Trigonal Mg3Pt2ZnSi2 from first principles

Mg3Pt2ZnSi2 was derived from Mg3Ir2ZnSi2 (P3m1) by replacing Ir by Pt.

We optimised the atoms and lattice with plane-wave r2SCAN in our DFT code, keeping the symmetry. For comparison we relaxed it with the hybrid HSE06 (our DFT code) and PBEsol (our DFT code).

Computing times, on virtual CPUs of a shared AMD EPYC server
Method | k-points | One run
r2SCAN (our DFT code) | 10×10×4 | 64 s on 1 CPU
PBEsol (our DFT code) | 10×10×4 | 33 s on 1 CPU
MS-PBEl (VASP) | 10×10×4 | not given
r2SCAN+rVV10 (our DFT code) | 10×10×4 | 1.7 min on 1 CPU
HSE06 (our DFT code) | 8×8×3 | 54 s on 4 CPUs
HISS+SOC (our DFT code) | 8×8×3 | 2.5 min on 12 CPUs
One run is the wall time to compute the 8-atom cell from scratch, at fixed geometry with those k-points, plus any analysis of its bands, orbitals and charges, which differs between methods.

The resistivity is only the part that phonons cause in a perfect, ordered crystal, by the Boltzmann equation with harmonic phonons and no thermal expansion. In tests, half of 74 compounds measured 1.1 to 2 times r2SCAN's value, or 1.2 to 2.1 times PBEsol's, in part from their defects. A quarter measured more, carbides often several times as much, and a few about a third less than was computed. Spin-orbit coupling is left out, and can matter with Pt: in tests with Ta, W, Re, Ir and Pt, leaving it out put the resistivity 4 to 36% low. The mean over directions is the inverse of the mean conductivity, and is near a polycrystal's value. HSE06 tends to make a metal's bands too wide and its moments too large, so a GGA is often nearer to measurement.

The crystal is trigonal (P3m1). Its primitive cell in extended XYZ format, in Å:
8
Lattice="4.2402 0 0 -2.1201 3.6722 0 0 0 8.3806" pbc="T T T"
Mg 0 0 0.022
Mg 0 0 2.868
Mg 0 2.448 4.342
Si 2.12 1.224 1.53
Si 2.12 1.224 5.782
Zn 0 2.448 7.107
Pt 0 0 5.689
Pt 0 2.448 1.466

Formation energy (eV/atom): r2SCAN gives −0.607, HSE06 gives −0.657, PBEsol gives −0.586
Volume per atom (Å³): r2SCAN gives 16.31, HSE06 gives 16.31, PBEsol gives 16.20
Resistivity from phonons at 300 K (mean over directions), in μΩ cm: r2SCAN gives 19.6, PBEsol gives 21.5
Bulk modulus (GPa): PBEsol gives 114

It has no band gap in r2SCAN. It has none in HSE06 or HISS+SOC either. Local-orbital PBEsol in the program CP2K has no result, as it failed a test of convergence.

At 0 K, r2SCAN finds no imaginary vibration in a supercell of 256 atoms.